Relaxed structures: Gd2AgZn

Films of Gd2AgZn with (110) faces were cut to different thicknesses. Each has the bulk's composition, and bare surfaces. The in-plane lattice was held at the bulk's, and all atoms relaxed.

Gd2AgZn (P4/mmm), spin-polarized, relaxed in PBEsol:
{"group": "P4/mmm", "cell": {"a": 3.586, "c": 7.079}, "sites": [["Ag", "1c", 0.5, 0.5, 0], ["Gd", "2g", 0, 0, 0.2576], ["Zn", "1d", 0.5, 0.5, 0.5]]}

Gd2AgZn (P4/mmm), spin-polarized, relaxed in r2SCAN:
{"group": "P4/mmm", "cell": {"a": 3.621, "c": 7.209}, "sites": [["Ag", "1c", 0.5, 0.5, 0], ["Gd", "2g", 0, 0, 0.2588], ["Zn", "1d", 0.5, 0.5, 0.5]]}

The (110) surface of Gd2AgZn (P4/mmm), 5.1 Å film, spin-polarized, relaxed in PBEsol:
8
Lattice="7.0791 0 0 0 5.0707 0 0 0 15.5354" pbc="T T F"
Gd 1.819 2.535 6.437
Gd 5.26 2.535 6.437
Zn 3.54 0 6.69
Ag 0 0 6.792
Ag 0 2.535 8.744
Zn 3.54 2.535 8.846
Gd 1.819 0 9.098
Gd 5.26 0 9.098

The (110) surface of Gd2AgZn (P4/mmm), 5.1 Å film, spin-polarized, relaxed in r2SCAN:
8
Lattice="7.2083 0 0 0 5.121 0 0 0 15.5354" pbc="T T F"
Gd 1.835 2.56 6.37
Gd 5.373 2.56 6.37
Zn 3.604 0 6.725
Ag 0 0 6.783
Ag 0 2.56 8.753
Zn 3.604 2.56 8.81
Gd 1.835 0 9.166
Gd 5.373 0 9.166

The (110) surface of Gd2AgZn (P4/mmm), 7.6 Å film, spin-polarized, relaxed in PBEsol:
12
Lattice="7.0791 0 0 0 5.0707 0 0 0 18.0708" pbc="T T F"
Gd 1.817 2.535 6.51
Gd 5.262 2.535 6.51
Zn 3.54 0 6.567
Ag 0 0 6.679
Gd 1.827 0 9.035
Gd 5.252 0 9.035
Ag 0 2.535 9.035
Zn 3.54 2.535 9.035
Ag 0 0 11.392
Zn 3.54 0 11.504
Gd 1.817 2.535 11.561
Gd 5.262 2.535 11.561

The (110) surface of Gd2AgZn (P4/mmm), 7.6 Å film, spin-polarized, relaxed in r2SCAN:
12
Lattice="7.2083 0 0 0 5.121 0 0 0 18.0708" pbc="T T F"
Gd 1.85 2.56 6.446
Gd 5.359 2.56 6.446
Ag 0 0 6.637
Zn 3.604 0 6.563
Gd 1.846 0 9.035
Gd 5.362 0 9.035
Ag 0 2.56 9.035
Zn 3.604 2.56 9.035
Ag 0 0 11.434
Zn 3.604 0 11.508
Gd 1.85 2.56 11.625
Gd 5.359 2.56 11.625

The (110) surface of Gd2AgZn (P4/mmm), 10.1 Å film, spin-polarized, relaxed in PBEsol:
16
Lattice="7.0791 0 0 0 5.0707 0 0 0 20.6062" pbc="T T F"
Gd 1.811 2.535 6.47
Gd 5.268 2.535 6.47
Zn 3.54 0 6.646
Ag 0 0 6.744
Ag 0 2.535 8.889
Zn 3.54 2.535 8.92
Gd 1.824 0 9.105
Gd 5.255 0 9.105
Gd 1.824 2.535 11.501
Gd 5.255 2.535 11.501
Ag 0 0 11.717
Zn 3.54 0 11.686
Ag 0 2.535 13.862
Zn 3.54 2.535 13.961
Gd 1.811 0 14.136
Gd 5.268 0 14.136

The (110) surface of Gd2AgZn (P4/mmm), 10.1 Å film, spin-polarized, relaxed in r2SCAN:
16
Lattice="7.2083 0 0 0 5.121 0 0 0 20.6062" pbc="T T F"
Gd 1.854 2.56 6.39
Gd 5.354 2.56 6.39
Zn 3.604 0 6.622
Ag 0 0 6.709
Ag 0 2.56 8.85
Zn 3.604 2.56 8.879
Gd 1.861 0 9.094
Gd 5.347 0 9.094
Gd 1.861 2.56 11.512
Gd 5.347 2.56 11.512
Zn 3.604 0 11.728
Ag 0 0 11.756
Ag 0 2.56 13.897
Zn 3.604 2.56 13.985
Gd 1.854 0 14.216
Gd 5.354 0 14.216
